Relaxed structures: Na2NiCrF7

In Na2NiCrF7, a fraction x of the Ni atoms was replaced by Pd. Every composition used one cell of 22 atoms with 2 of these sites, and the atoms and the lattice relaxed.

Na2NiCrF7 (Imma), spin-polarized, relaxed in PBEsol (VASP):
{"group": "Imma", "cell": {"a": 7.14, "b": 10.188, "c": 7.394}, "sites": [["Cr", "4b", 0, 0, 0.5], ["F", "4e", 0, 0.25, 0.1415], ["F", "8h", 0, 0.0912, 0.7276], ["F", "16j", 0.1995, 0.1157, 0.4365], ["Na", "4a", 0, 0, 0], ["Na", "4d", 0.25, 0.25, 0.75], ["Ni", "4c", 0.25, 0.25, 0.25]]}
